Orthorhombic Li2Ca2SbAs from first principles

Li2Ca2SbAs was derived from Li2Ba2PAs (Pmm2; itself made from LiBaAs by substitution) by replacing Ba by Ca, then replacing P by Sb.

PBE: plane-wave DFT (VASP), gave the structure
PET-MAD-S 1.6: machine-learned potential, relaxed for itself

Computing times, on virtual CPUs of a shared server
Method | k-points | One run
PBE (VASP) | 9×9×5 | 3.4 min on 1 CPU
PET-MAD-S 1.6 | n/a | under 1 s on 1 CPU
One run is the wall time to compute the 6-atom cell from scratch, at fixed geometry with those k-points, plus any analysis of its bands, orbitals and charges, which differs between methods.

The density of states is a broadened average over interpolated bands, and can be 20% or more from the value at the Fermi level itself.

Property | PBE | PET-MAD-S 1.6
Formation energy (eV/atom) | −0.843 | −1.012
Volume per atom (Å³) | 23.87 | 23.47
Bulk modulus (GPa) | n/a | 40
Density of states at E_F (states/eV per atom) | 0.19 | n/a
Highest phonon at Γ (cm⁻¹) | 434 | 432

It has no band gap in PBE, and the states at the Fermi level are mainly Sb p and Ca d.

At 0 K, PBE finds no imaginary vibration at the zone centre.

The crystal is orthorhombic (Pmm2). Its primitive cell in JSON:
{"lattice_angstrom": [[4.1918, 0.0, 0.0], [0.0, 0.0, -4.4416], [0.0, 7.6924, 0.0]], "species": ["Li", "Li", "Sb", "As", "Ca", "Ca"], "fractional": [[0.5, 0.5, 0.3472], [0.5, 0.0, 0.8213], [0.5, 0.0, 0.1655], [0.5, 0.5, 0.6692], [0.0, 0.5, 0.9872], [0.0, 0.0, 0.5096]]}